Relaxed structures: Cr2Mn3Al

Hydrostatic pressure was applied to Cr2Mn3Al. The atoms and the lattice relaxed at each pressure.

Cr2Mn3Al (P4/mmm), relaxed in rSCAN (VASP):
{"group": "P4/mmm", "cell": {"a": 2.802, "c": 8.517}, "sites": [["Al", "1b", 0, 0, 0.5], ["Cr", "2g", 0, 0, 0.1685], ["Mn", "1c", 0.5, 0.5, 0], ["Mn", "2h", 0.5, 0.5, 0.3149]]}

Cr2Mn3Al (P4/mmm), at 5 GPa, relaxed in rSCAN (VASP):
{"group": "P4/mmm", "cell": {"a": 2.785, "c": 8.465}, "sites": [["Al", "1b", 0, 0, 0.5], ["Cr", "2g", 0, 0, 0.1684], ["Mn", "1c", 0.5, 0.5, 0], ["Mn", "2h", 0.5, 0.5, 0.3152]]}

Cr2Mn3Al (P4/mmm), at 5 GPa, relaxed in HSE06 (our DFT code):
{"group": "P4/mmm", "cell": {"a": 2.781, "c": 8.42}, "sites": [["Al", "1b", 0, 0, 0.5], ["Cr", "2g", 0, 0, 0.1698], ["Mn", "1c", 0.5, 0.5, 0], ["Mn", "2h", 0.5, 0.5, 0.3148]]}

Cr2Mn3Al (P4/mmm), at 10 GPa, relaxed in rSCAN (VASP):
{"group": "P4/mmm", "cell": {"a": 2.772, "c": 8.405}, "sites": [["Al", "1b", 0, 0, 0.5], ["Cr", "2g", 0, 0, 0.1688], ["Mn", "1c", 0.5, 0.5, 0], ["Mn", "2h", 0.5, 0.5, 0.3166]]}

Cr2Mn3Al (P4/mmm), at 10 GPa, relaxed in HSE06 (our DFT code):
{"group": "P4/mmm", "cell": {"a": 2.766, "c": 8.367}, "sites": [["Al", "1b", 0, 0, 0.5], ["Cr", "2g", 0, 0, 0.17], ["Mn", "1c", 0.5, 0.5, 0], ["Mn", "2h", 0.5, 0.5, 0.3154]]}

Cr2Mn3Al (P4/mmm), at 20 GPa, relaxed in r2SCAN (our DFT code):
{"group": "P4/mmm", "cell": {"a": 2.748, "c": 8.319}, "sites": [["Al", "1b", 0, 0, 0.5], ["Cr", "2g", 0, 0, 0.1693], ["Mn", "1c", 0.5, 0.5, 0], ["Mn", "2h", 0.5, 0.5, 0.3184]]}

Cr2Mn3Al (P4/mmm), at 20 GPa, relaxed in PBEsol (our DFT code):
{"group": "P4/mmm", "cell": {"a": 2.737, "c": 8.295}, "sites": [["Al", "1b", 0, 0, 0.5], ["Cr", "2g", 0, 0, 0.1685], ["Mn", "1c", 0.5, 0.5, 0], ["Mn", "2h", 0.5, 0.5, 0.3186]]}

Cr2Mn3Al (P4/mmm), at 20 GPa, relaxed in rSCAN (VASP):
{"group": "P4/mmm", "cell": {"a": 2.744, "c": 8.299}, "sites": [["Al", "1b", 0, 0, 0.5], ["Cr", "2g", 0, 0, 0.1692], ["Mn", "1c", 0.5, 0.5, 0], ["Mn", "2h", 0.5, 0.5, 0.3184]]}

Cr2Mn3Al (P4/mmm), at 20 GPa, relaxed in HSE06 (our DFT code):
{"group": "P4/mmm", "cell": {"a": 2.739, "c": 8.274}, "sites": [["Al", "1b", 0, 0, 0.5], ["Cr", "2g", 0, 0, 0.1703], ["Mn", "1c", 0.5, 0.5, 0], ["Mn", "2h", 0.5, 0.5, 0.3166]]}
